Crystal record: HfZrNb2Si4 (Pmmm)

This crystal was derived from HfZrTi2Si4 (Pmm2; itself made from TiSi by substitution) by replacing Ti by Nb.

PBEsol: plane-wave DFT (GPAW), gave the structure
PET-MAD-S 1.6: machine-learned potential, relaxed for itself

Computing times, on virtual CPUs of a shared server
Method | k-points | One run
PBEsol (GPAW) | 11×5×9 | 4.3 min on 2 CPUs
PET-MAD-S 1.6 | n/a | under 1 s on 1 CPU
One run is the wall time to compute the 8-atom cell from scratch, at fixed geometry with those k-points, plus any analysis of its bands, orbitals and charges, which differs between methods.

A machine-learned potential finds that this structure, once disturbed, distorts and gains at least 134 meV per atom. The density of states is a broadened average over interpolated bands, and can be 20% or more from the value at the Fermi level itself.

The crystal is orthorhombic (Pmmm). Its primitive cell in POSCAR format:
HfZrNb2Si4
1.0
3.6951 0 0
0 7.5937 0
0 0 4.6584
Si Nb Zr Hf
4 2 1 1
Direct
0 0.7584 0.5508
0 0.2416 0.5508
0.5 0.2417 0.0508
0.5 0.7583 0.0508
0.5 0 0.5508
0 0 0.0508
0.5 0.5 0.5508
0 0.5 0.0508

Formation energy (eV/atom): PBEsol gives −0.477, PET-MAD-S 1.6 gives −0.378
Volume per atom (Å³): PBEsol gives 16.34, PET-MAD-S 1.6 gives 16.90
Density of states at E_F (states/eV per atom): PBEsol gives 0.50

It has no band gap in PBEsol.

At 0 K, PET-MAD-S 1.6 finds it unstable, with imaginary vibration at the zone centre (down to 115i cm⁻¹).